Computed properties of ScYTl2Te3S (Pm)

This crystal was derived from LaYTl2S4 (P2/m) by replacing 75% of the S by Te in an ordered pattern, then replacing La by Sc.

Our DFT code relaxed the cell in r2SCAN, with our DFT code's soft PAW datasets, plane waves to 500 eV, Gaussian smearing of 0.02 eV. That geometry also served for the hybrid HSE06 (our DFT code). A copy was also relaxed with PBEsol (our DFT code).

Computing times, on virtual CPUs of a shared AMD EPYC server
Method | k-points | One run
r2SCAN (our DFT code) | 4×6×3 | 89 s on 1 CPU
PBEsol (our DFT code) | 4×6×3 | 56 s on 1 CPU
TPSS (VASP) | 4×6×3 | not given
HSE06 (our DFT code) | 2×3×2 | 82 s on 1 CPU
RS-DDH (our DFT code) | 2×3×2 | 65 s on 1 CPU
One run is the wall time to compute the 8-atom cell from scratch, at fixed geometry with those k-points, plus any analysis of its bands, orbitals and charges, which differs between methods. One run of RS-DDH (our DFT code) leaves out the run for its permittivity.

Spin-orbit coupling is left out of the properties listed below, though the crystal holds Te and Tl. The formation energy's elemental references include the S8 molecule.

The crystal is monoclinic (Pm). Its primitive cell in extended XYZ format, in Å:
8
Lattice="7.3459 0 -0.0735 0 4.2481 0 -2.5207 0 8.0784" pbc="T T T"
Te -0.157 0 5.676
Te 4.91 0 2.225
Te 3.704 2.124 5.702
S 1.07 2.124 2.644
Y 2.294 0 3.902
Sc -1.139 2.124 3.923
Tl 0.106 0 0.109
Tl 1.168 2.124 7.913

Y has 2 S at 2.76 and 4 Te at 3.03 to 3.12 Å; Sc has 1 S at 2.55 and 5 Te at 2.92 to 3.11 Å.

At 0 K, r2SCAN finds no imaginary vibration at the zone centre.

Property | Method and value
Band gap (eV) | r2SCAN gives 0.96, HSE06 gives 1.29, PBEsol gives 0.48
Formation energy (eV/atom) | r2SCAN gives −1.291, PBEsol gives −1.076
Volume per atom (Å³) | r2SCAN gives 31.41, PBEsol gives 29.71
Bulk modulus (GPa) | PBEsol gives 36
Harmonic-mean hole mass (m_e) | r2SCAN gives 0.27, PBEsol gives 0.24
Shear modulus (GPa) | PBEsol gives 22

In r2SCAN the gap is direct; the conduction edge is mainly Sc d. LMBJ in the program VASP has no result, as it failed a test of convergence.